Relaxed structures: NbMo2

Hydrostatic pressure was applied to NbMo2. The atoms and the lattice relaxed at each pressure.

NbMo2 (Cmcm), relaxed in TM (VASP):
{"group": "Cmcm", "cell": {"a": 3.189, "b": 13.575, "c": 4.507}, "sites": [["Mo", "4c", 0, 0.2473, 0.25], ["Mo", "4c", 0, 0.4135, 0.75], ["Nb", "4c", 0, 0.0833, 0.75]]}

NbMo2 (Cmcm), relaxed in HISS+SOC (our DFT code):
{"group": "Cmcm", "cell": {"a": 3.175, "b": 13.598, "c": 4.469}, "sites": [["Mo", "4c", 0, 0.2462, 0.25], ["Mo", "4c", 0, 0.4124, 0.75], ["Nb", "4c", 0, 0.0829, 0.75]]}

NbMo2 (Cmcm), at 2 GPa, relaxed in r2SCAN (our DFT code):
{"group": "Cmcm", "cell": {"a": 3.186, "b": 13.576, "c": 4.5}, "sites": [["Mo", "4c", 0, 0.2471, 0.25], ["Mo", "4c", 0, 0.4133, 0.75], ["Nb", "4c", 0, 0.0833, 0.75]]}

NbMo2 (Cmcm), at 2 GPa, relaxed in PBEsol (our DFT code):
{"group": "Cmcm", "cell": {"a": 3.161, "b": 13.459, "c": 4.474}, "sites": [["Mo", "4c", 0, 0.2474, 0.25], ["Mo", "4c", 0, 0.4136, 0.75], ["Nb", "4c", 0, 0.0834, 0.75]]}

NbMo2 (Cmcm), at 2 GPa, relaxed in TM (VASP):
{"group": "Cmcm", "cell": {"a": 3.18, "b": 13.537, "c": 4.495}, "sites": [["Mo", "4c", 0, 0.2474, 0.25], ["Mo", "4c", 0, 0.4136, 0.75], ["Nb", "4c", 0, 0.0833, 0.75]]}

NbMo2 (Cmcm), at 2 GPa, relaxed in HSE06 (our DFT code):
{"group": "Cmcm", "cell": {"a": 3.168, "b": 13.554, "c": 4.468}, "sites": [["Mo", "4c", 0, 0.2467, 0.25], ["Mo", "4c", 0, 0.4129, 0.75], ["Nb", "4c", 0, 0.0832, 0.75]]}

NbMo2 (Cmcm), at 2 GPa, relaxed in HISS+SOC (our DFT code):
{"group": "Cmcm", "cell": {"a": 3.166, "b": 13.561, "c": 4.458}, "sites": [["Mo", "4c", 0, 0.2463, 0.25], ["Mo", "4c", 0, 0.4125, 0.75], ["Nb", "4c", 0, 0.0829, 0.75]]}

NbMo2 (Cmcm), at 4 GPa, relaxed in r2SCAN (our DFT code):
{"group": "Cmcm", "cell": {"a": 3.177, "b": 13.538, "c": 4.489}, "sites": [["Mo", "4c", 0, 0.2472, 0.25], ["Mo", "4c", 0, 0.4134, 0.75], ["Nb", "4c", 0, 0.0833, 0.75]]}

NbMo2 (Cmcm), at 4 GPa, relaxed in PBEsol (our DFT code):
{"group": "Cmcm", "cell": {"a": 3.153, "b": 13.424, "c": 4.463}, "sites": [["Mo", "4c", 0, 0.2475, 0.25], ["Mo", "4c", 0, 0.4137, 0.75], ["Nb", "4c", 0, 0.0834, 0.75]]}

NbMo2 (Cmcm), at 4 GPa, relaxed in TM (VASP):
{"group": "Cmcm", "cell": {"a": 3.172, "b": 13.5, "c": 4.484}, "sites": [["Mo", "4c", 0, 0.2474, 0.25], ["Mo", "4c", 0, 0.4137, 0.75], ["Nb", "4c", 0, 0.0833, 0.75]]}

NbMo2 (Cmcm), at 4 GPa, relaxed in HSE06 (our DFT code):
{"group": "Cmcm", "cell": {"a": 3.16, "b": 13.518, "c": 4.458}, "sites": [["Mo", "4c", 0, 0.2468, 0.25], ["Mo", "4c", 0, 0.413, 0.75], ["Nb", "4c", 0, 0.0832, 0.75]]}

NbMo2 (Cmcm), at 4 GPa, relaxed in HISS+SOC (our DFT code):
{"group": "Cmcm", "cell": {"a": 3.158, "b": 13.527, "c": 4.448}, "sites": [["Mo", "4c", 0, 0.2463, 0.25], ["Mo", "4c", 0, 0.4126, 0.75], ["Nb", "4c", 0, 0.0829, 0.75]]}

NbMo2 (Cmcm), at 6 GPa, relaxed in r2SCAN (our DFT code):
{"group": "Cmcm", "cell": {"a": 3.169, "b": 13.501, "c": 4.478}, "sites": [["Mo", "4c", 0, 0.2472, 0.25], ["Mo", "4c", 0, 0.4134, 0.75], ["Nb", "4c", 0, 0.0833, 0.75]]}

NbMo2 (Cmcm), at 6 GPa, relaxed in PBEsol (our DFT code):
{"group": "Cmcm", "cell": {"a": 3.145, "b": 13.39, "c": 4.452}, "sites": [["Mo", "4c", 0, 0.2476, 0.25], ["Mo", "4c", 0, 0.4137, 0.75], ["Nb", "4c", 0, 0.0835, 0.75]]}

NbMo2 (Cmcm), at 6 GPa, relaxed in TM (VASP):
{"group": "Cmcm", "cell": {"a": 3.163, "b": 13.465, "c": 4.473}, "sites": [["Mo", "4c", 0, 0.2475, 0.25], ["Mo", "4c", 0, 0.4137, 0.75], ["Nb", "4c", 0, 0.0833, 0.75]]}

NbMo2 (Cmcm), at 6 GPa, relaxed in HSE06 (our DFT code):
{"group": "Cmcm", "cell": {"a": 3.153, "b": 13.482, "c": 4.448}, "sites": [["Mo", "4c", 0, 0.2469, 0.25], ["Mo", "4c", 0, 0.4131, 0.75], ["Nb", "4c", 0, 0.0832, 0.75]]}

NbMo2 (Cmcm), at 6 GPa, relaxed in HISS+SOC (our DFT code):
{"group": "Cmcm", "cell": {"a": 3.151, "b": 13.494, "c": 4.438}, "sites": [["Mo", "4c", 0, 0.2464, 0.25], ["Mo", "4c", 0, 0.4127, 0.75], ["Nb", "4c", 0, 0.0829, 0.75]]}
